Relaxed structures: CdZnS2

One point defect at a time was put into CdZnS2: Zn vacancy (site 1 of 2); Cd vacancy (site 2 of 2); O interstitial. The perfect cell has 24 atoms. Its lattice was held, and the atoms relaxed.

A neutral Zn vacancy (site 1 of 2) in CdZnS2 (Pmm2), 24-atom cell, spin-polarized, relaxed in r2SCAN (VASP):
23
Lattice="-3.9635 0 -5.5892 3.9635 0 -5.5892 0 -12.1066 0" pbc="T T T"
Cd -1.962 -9.896 -8.403
Cd 1.962 -9.896 -8.403
Zn -1.932 -6.03 -8.427
Zn 1.932 -6.03 -8.427
Cd -1.881 -2.206 -8.347
Cd 1.881 -2.206 -8.347
S 0 -6.118 -7.116
S 0 -9.896 -6.803
S 0 -2.296 -6.699
Zn 0 -7.864 -5.607
Cd 0 -0.059 -5.612
S -1.992 -7.866 -4.327
S 1.992 -7.866 -4.327
S -2.126 -4.209 -4.274
S 2.126 -4.209 -4.274
S -1.992 -12.105 -4.035
S 1.992 -12.105 -4.035
S 0 -6.048 -1.559
S 0 -9.884 -1.262
S 0 -2.201 -1.309
Zn 0 -7.875 -0.06
Zn 0 -4.198 -0.091
Cd 0 -0.012 -0.024

A neutral Zn vacancy (site 1 of 2) in CdZnS2 (Pmm2), 24-atom cell, spin-polarized, relaxed in PBEsol (VASP) (doubtful):
23
Lattice="-3.9348 0 -5.5655 3.9348 0 -5.5655 0 -11.9889 0" pbc="T T T"
Zn 0 -4.142 -11.111
Zn -1.927 -5.94 -8.399
Zn 1.927 -5.94 -8.399
Cd -1.88 -2.221 -8.312
Cd 1.88 -2.221 -8.312
S 0 -5.982 -7.085
S 0 -9.823 -6.791
S 0 -2.329 -6.675
Zn 0 -7.768 -5.641
Cd 0 -0.092 -5.606
S -1.963 -7.788 -4.309
S 1.963 -7.788 -4.309
S -1.998 -4.156 -4.301
S 1.998 -4.156 -4.301
S -1.964 -0.018 -4.015
S 1.964 -0.018 -4.015
Cd -1.976 -9.806 -2.808
Cd 1.976 -9.806 -2.808
S 0 -5.961 -1.523
S 0 -2.182 -1.275
S 0 -9.79 -1.248
Zn 0 -7.784 -0.048
Cd 0 -0.012 -0.004

A neutral Cd vacancy (site 2 of 2) in CdZnS2 (Pmm2), 24-atom cell, spin-polarized, relaxed in r2SCAN (VASP):
23
Lattice="-3.9635 0 -5.5892 3.9635 0 -5.5892 0 -12.1066 0" pbc="T T T"
Cd -1.982 -9.916 -8.364
Zn 1.982 -6.003 -8.381
Cd -1.982 -2.174 -8.336
S -0.002 -6.034 -7.073
S 0.103 -2.206 -6.924
S 0.019 -9.9 -6.814
Zn 0.009 -7.897 -5.612
Zn 0.01 -4.117 -5.628
Cd -3.924 -0.074 -5.576
Cd -0.04 -0.074 -5.576
S -1.982 -4.274 -4.369
S 1.982 -7.866 -4.291
S -1.982 -7.843 -4.296
S 1.982 -4.205 -4.306
S 1.982 -12.094 -4.049
S -1.982 -0.121 -3.986
Cd -1.982 -9.999 -2.867
Zn 1.982 -6.027 -2.834
S 0.002 -6.034 -1.484
S -0.103 -2.206 -1.334
S -0.019 -9.9 -1.225
Zn -0.009 -7.897 -0.023
Zn -0.01 -4.117 -0.039

A neutral Cd vacancy (site 2 of 2) in CdZnS2 (Pmm2), 24-atom cell, spin-polarized, relaxed in PBEsol (VASP) (doubtful):
23
Lattice="-3.9348 0 -5.5655 3.9348 0 -5.5655 0 -11.9889 0" pbc="T T T"
Cd -1.967 -9.827 -8.332
Cd -1.967 -2.161 -8.263
S 0.006 -5.969 -7.052
S 0.144 -2.182 -6.915
S 0.02 -9.832 -6.788
Zn 0.002 -7.824 -5.6
Zn -3.901 -4.069 -5.589
Zn -0.034 -4.069 -5.589
Cd -3.879 -0.102 -5.542
Cd -0.056 -0.102 -5.542
S -1.967 -7.8 -4.276
S 1.967 -7.797 -4.276
S 1.967 -4.15 -4.292
S -1.967 -4.078 -4.286
S 1.967 -0.002 -4.033
S -1.967 -0.17 -3.942
Cd -1.967 -9.922 -2.86
Zn -1.967 -5.895 -2.861
Zn 1.967 -5.958 -2.815
S -0.006 -5.969 -1.487
S -0.144 -2.182 -1.35
S -0.02 -9.832 -1.223
Zn -0.002 -7.824 -0.035

A neutral O interstitial in CdZnS2 (Pmm2), 24-atom cell, relaxed in r2SCAN (VASP):
25
Lattice="-3.9635 0 -5.5892 3.9635 0 -5.5892 0 -12.1066 0" pbc="T T T"
O 0.626 -7.753 -9.839
S -0.035 -6.022 -7.205
S -0.023 -9.895 -6.989
S -0.029 -2.226 -6.913
Zn -0.179 -7.89 -5.817
Zn 3.547 -7.903 -5.836
Cd -0.049 -12.09 -5.721
Zn -0.034 -4.219 -5.694
Cd 3.942 -0.034 -5.599
S 1.671 -7.863 -4.416
S 1.947 -4.222 -4.393
S -1.972 -4.244 -4.346
S -1.746 -7.887 -4.06
S -1.973 -0.066 -4.097
S 1.913 -0.013 -4.132
Cd 1.972 -9.888 -2.967
Zn 1.97 -6.057 -2.96
Cd 1.946 -2.202 -2.874
Cd -1.863 -10.071 -2.764
Zn -1.9 -5.935 -2.765
Cd -1.967 -2.233 -2.82
S 0.048 -5.996 -1.504
S 0.007 -2.233 -1.263
S 0.101 -9.926 -1.225
Zn 0.006 -4.206 -0.01

A neutral O interstitial in CdZnS2 (Pmm2), 24-atom cell, relaxed in PBEsol (VASP):
25
Lattice="-3.9348 0 -5.5655 3.9348 0 -5.5655 0 -11.9889 0" pbc="T T T"
O 0.582 -7.723 -9.768
S -0.033 -5.961 -7.18
S -0.013 -9.803 -6.975
S -0.024 -2.194 -6.892
Zn -0.202 -7.818 -5.799
Zn 3.5 -7.834 -5.812
Cd -0.049 -11.965 -5.7
Zn -0.031 -4.17 -5.669
Zn -3.928 -4.151 -5.574
Cd 3.918 -0.03 -5.569
S 1.636 -7.785 -4.397
S 1.933 -4.171 -4.373
S -1.954 -4.197 -4.327
S -1.951 -0.066 -4.086
S 1.898 -0.009 -4.127
S -1.754 -7.825 -4.036
Cd 1.971 -9.791 -2.965
Zn 1.95 -5.995 -2.942
Cd 1.937 -2.169 -2.862
Zn -1.875 -5.881 -2.752
Cd -1.947 -2.207 -2.807
Cd -1.822 -9.987 -2.738
S 0.054 -5.939 -1.488
S 0.013 -2.2 -1.265
S 0.127 -9.834 -1.222
